Relaxed structures: La2PdAs

Films of La2PdAs with (001) faces were cut to different thicknesses. Each has the bulk's composition, and bare surfaces. Indices refer to the conventional cell of the ordered crystal (Cmcm). The in-plane lattice was held at the bulk's, and all atoms relaxed.

The (001) surface of La2PdAs (Cmcm), 4.4 Å film, relaxed in r2SCAN:
8
Lattice="12.3122 0.0056 0 -0.7172 4.1353 0 0 0 15.178" pbc="T T F"
La 1.569 0.272 6.422
As 4.562 0.791 6.455
La 7.586 1.316 6.77
Pd 10.738 1.862 6.934
Pd 0.857 2.278 8.244
La 4.009 2.825 8.408
As 7.033 3.35 8.723
La 10.026 3.869 8.756

The (001) surface of La2PdAs (Cmcm), 4.4 Å film, relaxed in PBEsol:
8
Lattice="12.099 0 0 -0.7066 4.0743 0 0 0 15.178" pbc="T T F"
La 1.515 0.263 6.431
As 4.478 0.777 6.456
La 7.475 1.296 6.764
Pd 10.551 1.83 6.894
Pd 0.842 2.244 8.284
La 3.918 2.778 8.414
As 6.915 3.298 8.721
La 9.877 3.812 8.747

The (001) surface of La2PdAs (Cmcm), 6.5 Å film, relaxed in r2SCAN:
12
Lattice="12.3122 0.0056 0 -0.7172 4.1353 0 0 0 17.3559" pbc="T T F"
As 4.521 0.784 6.449
La 1.566 0.272 6.572
La 7.317 1.269 6.597
Pd 11.11 1.927 6.719
Pd 0.804 2.269 8.678
La 3.919 2.809 8.678
As 7.058 3.354 8.678
La 10.118 3.885 8.678
Pd 11.11 1.927 10.637
La 1.566 0.272 10.784
La 7.317 1.269 10.759
As 4.521 0.784 10.907

The (001) surface of La2PdAs (Cmcm), 6.5 Å film, relaxed in PBEsol:
12
Lattice="12.099 0 0 -0.7066 4.0743 0 0 0 17.3559" pbc="T T F"
As 4.464 0.774 6.471
La 1.513 0.262 6.589
La 7.256 1.258 6.616
Pd 10.89 1.889 6.729
Pd 0.777 2.233 8.678
La 3.841 2.765 8.678
As 6.906 3.296 8.678
La 9.922 3.819 8.678
Pd 10.89 1.889 10.627
La 7.256 1.258 10.74
La 1.513 0.262 10.767
As 4.464 0.774 10.885
